Relaxed structures: PtAu2

In PtAu2, one Pt atom in 9 was replaced by Fe or Ni. All runs used one cell of 27 atoms, in which the atoms and the lattice relaxed.

PtAu2 (I4/mmm), relaxed in r2SCAN:
{"group": "I4/mmm", "cell": {"a": 2.884, "c": 12.032}, "sites": [["Au", "4e", 0, 0, 0.336], ["Pt", "2a", 0, 0, 0]]}

PtAu2 (I4/mmm), relaxed in PBEsol:
{"group": "I4/mmm", "cell": {"a": 2.856, "c": 11.973}, "sites": [["Au", "4e", 0, 0, 0.3357], ["Pt", "2a", 0, 0, 0]]}

PtAu2 (I4/mmm), relaxed in r2SCAN+rVV10:
{"group": "I4/mmm", "cell": {"a": 2.868, "c": 11.987}, "sites": [["Au", "4e", 0, 0, 0.3358], ["Pt", "2a", 0, 0, 0]]}

PtAu2 (I4/mmm), relaxed in HSE06:
{"group": "I4/mmm", "cell": {"a": 2.878, "c": 12.058}, "sites": [["Au", "4e", 0, 0, 0.336], ["Pt", "2a", 0, 0, 0]]}

Fe substituting for Pt in PtAu2 (I4/mmm), 1 in 9, spin-polarized, relaxed in r2SCAN:
{"group": "I4/mmm", "cell": {"a": 8.659, "c": 11.995}, "sites": [["Au", "4e", 0, 0, 0.34], ["Au", "16m", 0.1646, 0.1646, 0.1662], ["Au", "16n", 0, 0.3359, 0.3385], ["Fe", "2a", 0, 0, 0], ["Pt", "8h", 0.1696, 0.1696, 0.5], ["Pt", "8i", 0, 0.3201, 0]]}

Fe substituting for Pt in PtAu2 (I4/mmm), 1 in 9, spin-polarized, relaxed in PBEsol:
{"group": "I4/mmm", "cell": {"a": 8.566, "c": 11.936}, "sites": [["Au", "4e", 0, 0, 0.3383], ["Au", "16m", 0.1648, 0.1648, 0.1652], ["Au", "16n", 0, 0.3351, 0.3375], ["Fe", "2a", 0, 0, 0], ["Pt", "8h", 0.1685, 0.1685, 0.5], ["Pt", "8i", 0, 0.3234, 0]]}

Fe substituting for Pt in PtAu2 (I4/mmm), 1 in 9, spin-polarized, relaxed in r2SCAN+rVV10:
{"group": "I4/mmm", "cell": {"a": 8.609, "c": 11.95}, "sites": [["Au", "4e", 0, 0, 0.3392], ["Au", "16m", 0.1647, 0.1647, 0.1659], ["Au", "16n", 0, 0.3356, 0.338], ["Fe", "2a", 0, 0, 0], ["Pt", "8h", 0.1692, 0.1692, 0.5], ["Pt", "8i", 0, 0.3214, 0]]}

Ni substituting for Pt in PtAu2 (I4/mmm), 1 in 9, relaxed in r2SCAN:
{"group": "I4/mmm", "cell": {"a": 8.633, "c": 11.988}, "sites": [["Au", "4e", 0, 0, 0.3357], ["Au", "16m", 0.1643, 0.1643, 0.1614], ["Au", "16n", 0, 0.3332, 0.3355], ["Ni", "2a", 0, 0, 0], ["Pt", "8h", 0.1671, 0.1671, 0.5], ["Pt", "8i", 0, 0.3309, 0]]}

Ni substituting for Pt in PtAu2 (I4/mmm), 1 in 9, relaxed in PBEsol:
{"group": "I4/mmm", "cell": {"a": 8.545, "c": 11.934}, "sites": [["Au", "4e", 0, 0, 0.3353], ["Au", "16m", 0.1646, 0.1646, 0.1617], ["Au", "16n", 0, 0.3331, 0.3352], ["Ni", "2a", 0, 0, 0], ["Pt", "8h", 0.1669, 0.1669, 0.5], ["Pt", "8i", 0, 0.3314, 0]]}

Ni substituting for Pt in PtAu2 (I4/mmm), 1 in 9, relaxed in r2SCAN+rVV10:
{"group": "I4/mmm", "cell": {"a": 8.584, "c": 11.941}, "sites": [["Au", "4e", 0, 0, 0.3355], ["Au", "16m", 0.1644, 0.1644, 0.1617], ["Au", "16n", 0, 0.3332, 0.3353], ["Ni", "2a", 0, 0, 0], ["Pt", "8h", 0.167, 0.167, 0.5], ["Pt", "8i", 0, 0.3309, 0]]}

Ni substituting for Pt in PtAu2 (I4/mmm), 1 in 9, relaxed in HSE06:
{"group": "I4/mmm", "cell": {"a": 8.615, "c": 12.018}, "sites": [["Au", "4e", 0, 0, 0.3364], ["Au", "16m", 0.1646, 0.1646, 0.1623], ["Au", "16n", 0, 0.3336, 0.336], ["Ni", "2a", 0, 0, 0], ["Pt", "8h", 0.1676, 0.1676, 0.5], ["Pt", "8i", 0, 0.3299, 0]]}
